Crystal record: Sr2Au2CoO2Se2 (I4/mmm)

Sr2Au2CoO2Se2 was derived from Sr2Cu2CoO2Se2 (I4/mmm) by replacing Cu by Au.

Method
We optimised the atoms and lattice with plane-wave PBEsol in VASP, keeping the symmetry. We then ran the hybrid HSE06 (VASP) and r2SCAN-L (VASP) on the result. For comparison we relaxed it with the machine-learned potential SevenNet-l3i5.

Computing times, on virtual CPUs of a shared Intel Xeon server
Method | k-points | One run
PBEsol (VASP) | 7×7×7 | not given
r2SCAN-L (VASP) | 7×7×7 | not given
HSE06 (VASP) | 4×4×4 | not given
SevenNet-l3i5 | n/a | 1 s on 1 CPU
PBEsol+DMFT (w2dynamics) | 10×10×10 | 21 min on 8 CPUs
One run is the wall time to compute the 9-atom cell from scratch, at fixed geometry with those k-points, plus any analysis of its bands, orbitals and charges, which differs between methods. DMFT's k-points and times are for primitive cells, which can have fewer atoms, and one run covers its bands and all the iterations of its loop.

A machine-learned potential finds that this structure, once disturbed, distorts and gains at least 75 meV per atom. r2SCAN-L is an orbital-free form of r2SCAN, which takes the density's Laplacian in place of the kinetic energy density. The density of states is a broadened average over interpolated bands, and can be 20% or more from the value at the Fermi level itself. The spins were started parallel, and another order may lie lower.

Structure
data_Sr2Au2CoO2Se2
_symmetry_space_group_name_H-M 'I4/mmm'
_symmetry_Int_Tables_number 139
_cell_length_a 3.978
_cell_length_b 3.978
_cell_length_c 19.62
_cell_angle_alpha 90
_cell_angle_beta 90
_cell_angle_gamma 90
loop_
_atom_site_label
_atom_site_fract_x
_atom_site_fract_y
_atom_site_fract_z
O1 0 0.5 0
Co1 0 0 0
Au1 0 0.5 0.25
Se1 0 0 0.1479
Sr1 0 0 0.4147

Properties
Property | Method and value
Formation energy (eV/atom) | PBEsol gives −1.215
Spin moment per atom (μB) | PBEsol gives 0.26, HSE06 gives 0.32, r2SCAN-L gives 0.26
Volume per atom (Å³) | PBEsol gives 17.25, SevenNet-l3i5 gives 18.09
Density of states at E_F (states/eV per atom) | PBEsol gives 0.45, r2SCAN-L gives 0.23

It has no band gap in PBEsol, and the states at the Fermi level are mainly Co d. Dynamical mean-field theory (PBEsol+DMFT in w2dynamics; U = 8.1 eV and J = 0.88 eV on Co d; a static U of 8 eV on O p and 3 eV on Se p) describes the paramagnet at 600 K. Such results depend on U and J, and a gap is typically 0.6 eV off. The paramagnet is an insulator, whose states are 40% Co d just below the gap and 8% just above. It has a gap of about 0.3 eV and unscreened d moments of up to 2.8 μB.

Stability
At 0 K, SevenNet-l3i5 finds it unstable, with imaginary vibration at the zone centre (down to 137i cm⁻¹).